Computed properties of Sc3AuGa3Ge2 (P-62m)

Sc3AuGa3Ge2 was modelled from Sc3NiGa3Ge2 (P-62m) by replacing Ni by Au.

Method
We optimised the atoms and lattice with plane-wave r2SCAN, keeping the symmetry. For comparison we relaxed it with the hybrid HSE06, PBEsol and the machine-learned potential MACE-MPA-0.

Computing times, on virtual CPUs of a shared AMD EPYC server
Method | k-points | One run
r2SCAN | 6×6×9 | 92 s on 1 CPU
PBEsol | 6×6×9 | 58 s on 1 CPU
r2SCAN+rVV10 | 6×6×9 | 50 s on 1 CPU
HSE06 | 6×6×9 | 1.8 min on 8 CPUs
HSE12s | 6×6×9 | 72 s on 8 CPUs
MACE-MPA-0 | n/a | under 1 s on 1 CPU
One run is the wall time to compute the 9-atom cell from scratch, at fixed geometry with those k-points, plus any analysis of its bands, orbitals and charges, which differs between methods.

r2SCAN: This metal's shear constants change too much with the k-mesh or smearing to give. HSE06 tends to make a metal's bands too wide and its moments too large, so a GGA is often nearer to measurement. The density of states is a broadened average over interpolated bands, and can be 20% or more from the value at the Fermi level itself.

Structure
The crystal is hexagonal, P-62m (No. 189), with a = 6.787 Å, c = 4.067 Å. Its sites are Sc 3f (0, 0.5844, 0); Au 1a (0, 0, 0); Ga 3g (0, 0.2494, 1/2); Ge 2d (1/3, 2/3, 1/2).

Stability
At 0 K, PBEsol finds no imaginary vibration at the zone centre.

Properties
Property | r2SCAN | HSE06 | PBEsol | MACE-MPA-0
Formation energy (eV/atom) | −0.655 | −0.654 | −0.667 | −0.651
Volume per atom (Å³) | 18.03 | 18.11 | 17.66 | 18.23
Bulk modulus (GPa) | 94 | 93 | 95 | 98
Density of states at E_F (states/eV per atom) | 0.51 | 0.41 | 0.53 | n/a
Highest phonon at Γ (cm⁻¹) | n/a | 244 | 244 | 222

It has no band gap in r2SCAN. It has none in HSE06 or HSE12s either.